CuAgCdSnSe2Te2 (P1)

CuAgCdSnSe2Te2 was derived from Ag2CdGeSe2Te2 (C2) by replacing 50% of the Ag by Cu in an ordered pattern, then replacing Ge by Sn.

Structure relaxed by r2SCAN in the program VASP. Also run on that structure: the hybrid HSE06 (VASP). Relaxed separately: PBEsol (GPAW) and the machine-learned potential PET-MAD-S 1.6.

Computing times, on virtual CPUs of a shared Intel Xeon server
Method | k-points | One run
r2SCAN (VASP) | 7×7×6 | not given
r2SCAN (GPAW) | 7×7×6 | 11 min on 8 CPUs
PBEsol (GPAW) | 7×7×6 | 4 min on 8 CPUs
TASK (GPAW) | 7×7×6 | 5 min on 8 CPUs
HSE06 (VASP) | 4×4×4 | not given
PET-MAD-S 1.6 | n/a | under 1 s on 1 CPU
One run is the wall time to compute the 8-atom cell from scratch, at fixed geometry with those k-points, plus any analysis of its bands, orbitals and charges, which differs between methods.

Spin-orbit coupling is left out of the properties listed below, though the crystal holds Te.

Method | Band gap (eV) | Formation energy (eV/atom) | Volume per atom (Å³) | Bulk modulus (GPa)
r2SCAN | 0.09 | −0.347 | 29.00 | n/a
HSE06 | 0.60 | n/a | n/a | n/a
PBEsol | 0.02 | −0.236 | 28.10 | n/a
PET-MAD-S 1.6 | n/a | −0.354 | 29.02 | 47

The r2SCAN gap is so narrow that the bands may be crossed or inverted.

At 0 K, PET-MAD-S 1.6 finds no imaginary vibration in a supercell of 64 atoms.

The crystal is triclinic (P1). Its primitive cell in POSCAR format:
CuAgCdSnSe2Te2
1.0
-0.0009 6.1758 0.0144
6.1946 0.0002 -0.0108
-3.0426 -3.0005 -6.0663
Sn Se Cu Ag Cd Te
1 2 1 1 1 2
Direct
0.5012 0.9764 0.0002
0.6302 0.6359 0.7393
0.3981 0.8644 0.2616
0.7237 0.7496 0.4999
0.2765 0.251 0.5
0.0019 0.5086 0.9997
0.1036 0.0867 0.7228
0.8648 0.3903 0.2763

Cd has 2 Se at 2.69 to 2.70 and 2 Te at 2.85 Å; Cu has 2 Se at 2.41 to 2.42 and 2 Te at 2.57 Å; Ag has 2 Se at 2.65 and 2 Te at 2.78 Å.